Relaxed structures: In2Ga2PAs3

In In2Ga2PAs3, one In atom in 8 (site 1 of 4) was replaced by Mg or Sn. All runs used one cell of 32 atoms, in which the atoms and the lattice relaxed.

In2Ga2PAs3 (P1), relaxed in r2SCAN:
32
Lattice="0.0001 8.2465 -0.0001 0.645 -4.1232 -7.1385 -13.4922 -2.0617 0.0332" pbc="T T T"
As 0.606 0 -7.051
As 0.606 4.123 -7.051
In -5.402 -2.062 -6.36
In -5.401 2.062 -6.36
P -2.868 -2.062 -6.118
P -2.868 2.062 -6.118
Ga -8.78 -4.123 -5.49
Ga -8.78 0 -5.49
P -6.408 0 -5.218
P -6.408 4.123 -5.218
Ga -12.244 -2.061 -4.673
Ga -12.244 2.062 -4.673
As -9.772 -2.062 -4.515
As -9.772 2.062 -4.515
Ga -2.165 -2.062 -3.856
Ga -2.165 2.062 -3.857
As 0.312 -2.061 -3.674
As 0.312 2.062 -3.674
Ga -5.577 0 -2.98
Ga -5.577 4.123 -2.98
As -3.109 0 -2.814
As -3.109 4.123 -2.814
In -8.992 -2.062 -2.01
In -8.992 2.061 -2.01
As -6.38 -2.062 -1.855
As -6.379 2.062 -1.855
In -12.525 -0.001 -1.089
In -12.525 4.123 -1.089
As -9.933 0 -0.742
As -9.933 4.123 -0.742
In -2.633 0 -0.199
In -2.633 4.123 -0.199

In2Ga2PAs3 (started in P1), relaxed in PBEsol (doubtful: it relaxed to a cell whose proportions differ from the given one's by over 8%):
{"group": "Cm", "cell": {"a": 26.897, "b": 4.114, "c": 7.143, "beta": 95.3}, "sites": [["As", "2a", 0.1228, 0, 0.3637], ["As", "2a", 0.1293, 0.5, 0.8921], ["As", "2a", 0.2575, 0, 0.7383], ["As", "2a", 0.3754, 0.5, 0.6048], ["As", "2a", 0.4987, 0.5, 0.0119], ["As", "2a", 0.4994, 0, 0.4854], ["Ga", "2a", 0.0306, 0, 0.3413], ["Ga", "2a", 0.1563, 0.5, 0.2278], ["Ga", "2a", 0.2833, 0.5, 0.5805], ["Ga", "2a", 0.4069, 0, 0.4593], ["In", "2a", 0.0321, 0.5, 0.843], ["In", "2a", 0.1601, 0, 0.7149], ["In", "2a", 0.2785, 0, 0.1074], ["In", "2a", 0.4015, 0.5, 0.9714], ["P", "2a", 0.2451, 0.5, 0.2664], ["P", "2a", 0.3731, 0, 0.1418]]}

In2Ga2PAs3 (P1), relaxed in r2SCAN+rVV10:
32
Lattice="0.0001 8.2137 0 0.6427 -4.1068 -7.1118 -13.4389 -2.0536 0.0336" pbc="T T T"
As 0.602 -0.001 -7.025
As 0.602 4.106 -7.025
In -5.384 -2.053 -6.335
In -5.384 2.054 -6.335
P -2.859 -2.053 -6.093
P -2.859 2.054 -6.093
Ga -8.748 -4.107 -5.467
Ga -8.748 0 -5.467
P -6.387 0 -5.196
P -6.387 4.107 -5.196
Ga -12.197 -2.052 -4.654
Ga -12.197 2.054 -4.654
As -9.737 -2.054 -4.498
As -9.737 2.053 -4.498
Ga -2.154 -2.054 -3.841
Ga -2.153 2.053 -3.841
As 0.313 -2.053 -3.66
As 0.313 2.054 -3.66
Ga -5.552 0 -2.969
Ga -5.551 4.107 -2.969
As -3.093 0 -2.805
As -3.093 4.107 -2.805
In -8.953 -2.054 -2.004
In -8.953 2.053 -2.004
As -6.349 -2.054 -1.847
As -6.349 2.053 -1.848
In -12.474 -0.001 -1.085
In -12.474 4.106 -1.085
As -9.891 0 -0.739
As -9.891 4.107 -0.739
In -2.627 0 -0.2
In -2.627 4.107 -0.2

Mg substituting for In (site 1 of 4) in In2Ga2PAs3 (P1), 1 in 8, relaxed in r2SCAN:
32
Lattice="0.0001 8.1474 -0.0001 0.6589 -4.0736 -7.1696 -13.5226 -2.037 0.0571" pbc="T T T"
As 0.632 0.075 -7.094
As 0.636 3.998 -7.092
In -5.403 -2.035 -6.383
In -5.394 2.035 -6.378
P -2.877 -2.037 -6.141
P -2.866 2.037 -6.133
Ga -8.798 -4.074 -5.493
Ga -8.776 0 -5.503
P -6.409 0 -5.209
P -6.424 4.074 -5.222
Ga -12.295 -2.067 -4.696
Ga -12.293 2.067 -4.696
As -9.806 -2.034 -4.503
As -9.806 2.034 -4.504
Ga -2.14 -2.038 -3.893
Ga -2.156 2.038 -3.872
As 0.308 -2.037 -3.667
As 0.32 2.038 -3.684
Ga -5.563 -0.001 -2.982
Ga -5.578 4.075 -2.986
As -3.101 -0.005 -2.81
As -3.112 4.079 -2.814
In -9.004 -2.063 -2
In -9.005 2.063 -2.001
As -6.393 -2.033 -1.842
As -6.395 2.033 -1.847
In -12.583 0 -1.054
Mg -12.504 4.073 -1.147
As -9.981 0 -0.718
As -9.991 4.073 -0.696
In -2.602 0.004 -0.191
In -2.606 4.07 -0.194

Mg substituting for In (site 1 of 4) in In2Ga2PAs3 (P1), 1 in 8, relaxed in PBEsol (doubtful: it relaxed to a cell whose proportions differ from the given one's by over 8%):
32
Lattice="0.0003 8.1224 0.0004 0.6551 -4.0615 -7.148 -13.4847 -2.031 0.0532" pbc="T T T"
As 0.623 0.086 -7.079
As 0.628 3.974 -7.077
In -5.394 -2.03 -6.364
In -5.382 2.029 -6.356
P -2.876 -2.031 -6.127
P -2.862 2.031 -6.116
Ga -8.774 -4.062 -5.477
Ga -8.746 -0.001 -5.477
P -6.388 0 -5.193
P -6.407 4.061 -5.209
Ga -12.26 -2.058 -4.688
Ga -12.257 2.057 -4.687
As -9.78 -2.028 -4.488
As -9.78 2.027 -4.49
Ga -2.14 -2.032 -3.884
Ga -2.148 2.032 -3.86
As 0.302 -2.032 -3.669
As 0.322 2.031 -3.67
Ga -5.544 -0.001 -2.973
Ga -5.565 4.062 -2.978
As -3.089 -0.005 -2.8
As -3.104 4.066 -2.805
In -8.975 -2.055 -1.994
In -8.977 2.055 -1.996
As -6.372 -2.026 -1.834
As -6.375 2.025 -1.84
Mg -12.455 4.06 -1.167
In -12.555 0 -1.049
As -9.96 0 -0.72
As -9.954 4.061 -0.689
In -2.602 0.004 -0.19
In -2.608 4.058 -0.194

Mg substituting for In (site 1 of 4) in In2Ga2PAs3 (P1), 1 in 8, relaxed in r2SCAN+rVV10:
32
Lattice="0.0002 8.1085 0.0003 0.6583 -4.0545 -7.1479 -13.4728 -2.0274 0.0603" pbc="T T T"
As 0.63 0.08 -7.074
As 0.635 3.974 -7.073
In -5.386 -2.026 -6.362
In -5.377 2.026 -6.356
P -2.868 -2.028 -6.12
P -2.856 2.027 -6.112
Ga -8.768 -4.054 -5.472
Ga -8.745 0 -5.479
P -6.388 0 -5.187
P -6.403 4.054 -5.201
Ga -12.251 -2.056 -4.681
Ga -12.248 2.056 -4.68
As -9.773 -2.024 -4.484
As -9.772 2.024 -4.485
Ga -2.129 -2.028 -3.881
Ga -2.143 2.028 -3.859
As 0.308 -2.028 -3.659
As 0.321 2.028 -3.671
Ga -5.538 -0.001 -2.971
Ga -5.555 4.055 -2.975
As -3.086 -0.005 -2.802
As -3.098 4.059 -2.806
In -8.967 -2.053 -1.993
In -8.968 2.052 -1.994
As -6.364 -2.023 -1.833
As -6.366 2.022 -1.838
Mg -12.451 4.053 -1.149
In -12.536 0 -1.048
As -9.942 0 -0.711
As -9.95 4.054 -0.687
In -2.595 0.004 -0.193
In -2.6 4.051 -0.197

Sn substituting for In (site 1 of 4) in In2Ga2PAs3 (P1), 1 in 8, relaxed in r2SCAN:
32
Lattice="0.0089 8.2768 -0.0228 0.6393 -4.118 -7.1805 -13.4842 -2.0838 0.0375" pbc="T T T"
As 0.595 -0.021 -7.068
As 0.612 4.16 -7.11
In -5.399 -2.066 -6.407
In -5.405 2.079 -6.419
P -2.853 -2.061 -6.166
P -2.863 2.081 -6.168
Ga -8.757 -4.129 -5.516
Ga -8.766 0.009 -5.509
P -6.393 0.009 -5.264
P -6.381 4.149 -5.265
Ga -12.208 -2.036 -4.68
Ga -12.206 2.048 -4.703
As -9.747 -2.062 -4.541
As -9.742 2.085 -4.55
Ga -2.202 -2.058 -3.884
Ga -2.19 2.078 -3.895
As 0.31 -2.039 -3.736
As 0.302 2.092 -3.708
Ga -5.598 0.004 -3.005
Ga -5.577 4.144 -3.013
As -3.117 0.013 -2.841
As -3.099 4.148 -2.848
In -8.984 -2.063 -2.026
In -8.979 2.06 -2.034
As -6.374 -2.067 -1.858
As -6.369 2.081 -1.87
In -12.485 -0.027 -1.128
Sn -12.541 4.086 -1.113
As -9.908 0 -0.738
As -9.932 4.14 -0.748
In -2.664 -0.023 -0.22
In -2.666 4.133 -0.225

Sn substituting for In (site 1 of 4) in In2Ga2PAs3 (P1), 1 in 8, relaxed in PBEsol (doubtful: it relaxed to a cell whose proportions differ from the given one's by over 8%):
32
Lattice="0.0102 8.2548 -0.0209 0.6358 -4.1085 -7.1584 -13.4402 -2.0804 0.0356" pbc="T T T"
As 0.6 4.159 -7.082
As 0.586 -0.026 -7.048
In -5.381 -2.062 -6.385
In -5.39 2.071 -6.397
P -2.858 2.074 -6.151
P -2.845 -2.056 -6.147
Ga -8.725 -4.122 -5.501
Ga -8.736 0.006 -5.494
P -6.371 0.007 -5.251
P -6.356 4.136 -5.25
Ga -12.164 -2.033 -4.664
Ga -12.162 2.037 -4.684
As -9.71 -2.06 -4.53
As -9.705 2.077 -4.537
Ga -2.191 -2.054 -3.869
Ga -2.183 2.069 -3.882
As 0.312 -2.037 -3.72
As 0.3 2.084 -3.695
Ga -5.585 0.002 -2.997
Ga -5.56 4.131 -3.004
As -3.109 0.011 -2.832
As -3.089 4.135 -2.84
In -8.954 -2.062 -2.024
In -8.947 2.053 -2.03
As -6.351 -2.064 -1.851
As -6.342 2.074 -1.861
In -12.441 -0.027 -1.129
Sn -12.504 4.08 -1.105
As -9.872 -0.003 -0.739
As -9.897 4.126 -0.749
In -2.664 -0.022 -0.22
In -2.664 4.123 -0.226

Sn substituting for In (site 1 of 4) in In2Ga2PAs3 (P1), 1 in 8, relaxed in r2SCAN+rVV10:
32
Lattice="0.0086 8.244 -0.0245 0.6379 -4.1001 -7.153 -13.426 -2.0752 0.0403" pbc="T T T"
As 0.608 4.143 -7.085
As 0.591 -0.025 -7.04
In -5.378 -2.057 -6.381
In -5.385 2.072 -6.394
P -2.841 -2.053 -6.142
P -2.852 2.074 -6.145
Ga -8.721 -4.11 -5.491
Ga -8.731 0.012 -5.485
P -6.368 0.01 -5.242
P -6.356 4.134 -5.242
Ga -12.155 -2.025 -4.658
Ga -12.154 2.043 -4.684
As -9.706 -2.051 -4.522
As -9.702 2.08 -4.532
Ga -2.187 -2.048 -3.868
Ga -2.177 2.071 -3.88
As 0.311 -2.028 -3.723
As 0.302 2.087 -3.694
Ga -5.572 0.006 -2.993
Ga -5.548 4.13 -3.001
As -3.1 0.014 -2.833
As -3.081 4.133 -2.841
In -8.942 -2.056 -2.017
In -8.937 2.055 -2.026
As -6.334 2.075 -1.862
As -6.34 -2.057 -1.849
In -12.429 -0.029 -1.122
Sn -12.489 4.064 -1.109
As -9.86 0.001 -0.732
As -9.888 4.125 -0.743
In -2.656 -0.023 -0.223
In -2.659 4.116 -0.227
